Relaxed structures: Fe2CoNi

In Fe2CoNi, every Ni atom was replaced by Mn, Cu, Pd or Pt. Each began in the structure of Fe2CoNi, and the atoms and the lattice relaxed within its symmetry.

Fe2CoCu (Cmmm), spin-polarized, relaxed in PBE (VASP):
{"group": "Cmmm", "cell": {"a": 5.087, "b": 7.081, "c": 2.57}, "sites": [["Co", "2b", 0, 0.5, 0], ["Cu", "2a", 0, 0, 0], ["Fe", "4f", 0.25, 0.25, 0.5]]}

Fe2CoPd (Cmmm), spin-polarized, relaxed in PBE (VASP):
{"group": "Cmmm", "cell": {"a": 5.273, "b": 7.284, "c": 2.638}, "sites": [["Co", "2b", 0, 0.5, 0], ["Fe", "4f", 0.25, 0.25, 0.5], ["Pd", "2a", 0, 0, 0]]}

Fe2CoPt (Cmmm), spin-polarized, relaxed in PBE (VASP):
{"group": "Cmmm", "cell": {"a": 5.271, "b": 7.306, "c": 2.66}, "sites": [["Co", "2b", 0, 0.5, 0], ["Fe", "4f", 0.25, 0.25, 0.5], ["Pt", "2a", 0, 0, 0]]}

Fe2CoPt (Cmmm), held on the lattice of Fe2CoNi, spin-polarized, relaxed in PBEsol (Quantum ESPRESSO):
{"group": "Cmmm", "cell": {"a": 5.012, "b": 6.936, "c": 2.488}, "sites": [["Co", "2b", 0, 0.5, 0], ["Fe", "4f", 0.25, 0.25, 0.5], ["Pt", "2a", 0, 0, 0]]}

Fe2CoPt (Cmmm), held on the lattice of Fe2CoNi, spin-polarized, relaxed in PBE (VASP):
{"group": "Cmmm", "cell": {"a": 5.099, "b": 7.024, "c": 2.529}, "sites": [["Co", "2b", 0, 0.5, 0], ["Fe", "4f", 0.25, 0.25, 0.5], ["Pt", "2a", 0, 0, 0]]}
